Relaxed structures: IrPt

In IrPt, every Pt atom was replaced by Co, Cu, Rh or Pd. Each began in the structure of IrPt, and the atoms and the lattice relaxed within its symmetry.

IrPt (P-3m1), relaxed in PBEsol (GPAW):
{"group": "P-3m1", "cell": {"a": 2.729, "c": 18.149}, "sites": [["Ir", "2d", "1/3", "2/3", 0.4392], ["Ir", "2d", "1/3", "2/3", 0.6802], ["Pt", "2d", "1/3", "2/3", 0.1948], ["Pt", "2d", "1/3", "2/3", 0.9351]]}

CoIr (P-3m1), spin-polarized, relaxed in PBEsol (GPAW):
{"group": "P-3m1", "cell": {"a": 2.647, "c": 16.57}, "sites": [["Co", "2d", "1/3", "2/3", 0.1722], ["Co", "2d", "1/3", "2/3", 0.942], ["Ir", "2d", "1/3", "2/3", 0.4322], ["Ir", "2d", "1/3", "2/3", 0.7036]]}

IrRh (P-3m1), relaxed in PBEsol (GPAW):
{"group": "P-3m1", "cell": {"a": 2.708, "c": 17.511}, "sites": [["Ir", "2d", "1/3", "2/3", 0.4367], ["Ir", "2d", "1/3", "2/3", 0.6888], ["Rh", "2d", "1/3", "2/3", 0.1863], ["Rh", "2d", "1/3", "2/3", 0.9383]]}

PdIr (P-3m1), relaxed in PBEsol (GPAW):
{"group": "P-3m1", "cell": {"a": 2.727, "c": 17.84}, "sites": [["Ir", "2d", "1/3", "2/3", 0.4381], ["Ir", "2d", "1/3", "2/3", 0.6829], ["Pd", "2d", "1/3", "2/3", 0.1921], ["Pd", "2d", "1/3", "2/3", 0.936]]}

IrRh (P-3m1), held on the lattice of IrPt, relaxed in PBEsol (GPAW):
{"group": "P-3m1", "cell": {"a": 2.729, "c": 18.148}, "sites": [["Ir", "2d", "1/3", "2/3", 0.4372], ["Ir", "2d", "1/3", "2/3", 0.6872], ["Rh", "2d", "1/3", "2/3", 0.188], ["Rh", "2d", "1/3", "2/3", 0.9378]]}
